Crystal record: HfZr2CrN4 (R3m)

The starting structure is that of ZrN (Fm-3m), with 1/4 of the Zr replaced by Cr and 1/4 of the Zr replaced by Hf in one ordered arrangement.

VASP relaxed the cell in PBE, with PBE PAW potentials (N, Cr_pv, Zr_sv, Hf_pv), a 520 eV cutoff, Gaussian smearing of 0.1 eV. A copy was also relaxed with the machine-learned potential SevenNet-l3i5.

Computing times, on virtual CPUs of a shared server
Method | k-points | One run
PBE (VASP) | 12×12×12 | 3 min on 8 CPUs
SCAN (VASP) | 12×12×12 | 22 min on 12 CPUs
SevenNet-l3i5 | n/a | under 1 s on 1 CPU
One run is the wall time to compute the 8-atom cell from scratch, at fixed geometry with those k-points, plus any analysis of its bands, orbitals and charges, which differs between methods.

The density of states is a broadened average over interpolated bands, and can be 20% or more from the value at the Fermi level itself. The spins were started parallel, and another order may lie lower.

Trigonal, R3m (No. 160, hexagonal axes), with a = 3.196 Å, c = 30.274 Å
N 3a (0, 0, 0.0035), 3a (0, 0, 0.7570), 3a (0, 0, 0.4957), 3a (0, 0, 0.2448)
Cr 3a (0, 0, 0.1242)
Zr 3a (0, 0, 0.3804), 3a (0, 0, 0.6248)
Hf 3a (0, 0, 0.8696)

Property | PBE | SevenNet-l3i5
Formation energy (eV/atom) | −1.422 | −1.341
Spin moment per atom (μB) | 0.24 | n/a
Volume per atom (Å³) | 11.15 | 11.29
Bulk modulus (GPa) | n/a | 205
Density of states at E_F (states/eV per atom) | 0.27 | n/a

It has no band gap in PBE, and the states at the Fermi level are mainly Zr d and Cr d.

At 0 K, SevenNet-l3i5 finds it unstable, with imaginary vibration in a supercell of 32 atoms (down to 114i cm⁻¹).